Relaxed structures: In6GaAlN8

Biaxial strain was applied to In6GaAlN8 in the (0001) plane. Positive strain is tensile. The atoms and the rest of the lattice relaxed, so that the only stress is the imposed one.

In6GaAlN8 (P3m1), -1.5% biaxial strain in the (0001) plane, relaxed in LDA (VASP):
{"group": "P3m1", "cell": {"a": 6.707, "c": 5.585}, "sites": [["Al", "1a", 0, 0, 0.5004], ["Ga", "1c", "2/3", "1/3", 0.0002], ["In", "3d", 0.1629, 0.3258, 0.0023], ["In", "3d", 0.5024, 0.0047, 0.5012], ["N", "1a", 0, 0, 0.8356], ["N", "1c", "2/3", "1/3", 0.3435], ["N", "3d", 0.1532, 0.3065, 0.3858], ["N", "3d", 0.5099, 0.0198, 0.8841]]}

In6GaAlN8 (P3m1), +1.5% biaxial strain in the (0001) plane, relaxed in LDA (VASP):
{"group": "P3m1", "cell": {"a": 6.911, "c": 5.466}, "sites": [["Al", "1a", 0, 0, 0.499], ["Ga", "1c", "2/3", "1/3", 0.9979], ["In", "3d", 0.163, 0.3261, 0.9958], ["In", "3d", 0.5023, 0.0046, 0.4946], ["N", "1a", 0, 0, 0.8426], ["N", "1c", "2/3", "1/3", 0.3501], ["N", "3d", 0.1531, 0.3062, 0.3908], ["N", "3d", 0.51, 0.02, 0.889]]}

In6GaAlN8 (P3m1), +3% biaxial strain in the (0001) plane, relaxed in LDA (VASP):
{"group": "P3m1", "cell": {"a": 7.013, "c": 5.406}, "sites": [["Al", "1a", 0, 0, 0.4982], ["Ga", "1c", "2/3", "1/3", 0.9967], ["In", "3d", 0.163, 0.326, 0.9926], ["In", "3d", 0.5023, 0.0047, 0.4914], ["N", "1a", 0, 0, 0.8459], ["N", "1c", "2/3", "1/3", 0.3533], ["N", "3d", 0.1531, 0.3062, 0.3932], ["N", "3d", 0.51, 0.02, 0.8915]]}

In6GaAlN8 (P3m1), +3% biaxial strain in the (0001) plane, other dimensions held, relaxed in LDA (VASP):
{"group": "P3m1", "cell": {"a": 7.013, "c": 5.526}, "sites": [["Al", "1a", 0, 0, 0.4994], ["Ga", "1c", "2/3", "1/3", 0.9983], ["In", "3d", 0.1629, 0.3258, 0.9955], ["In", "3d", 0.5025, 0.0051, 0.4944], ["N", "1a", 0, 0, 0.8431], ["N", "1c", "2/3", "1/3", 0.3505], ["N", "3d", 0.1531, 0.3062, 0.3907], ["N", "3d", 0.51, 0.0201, 0.889]]}
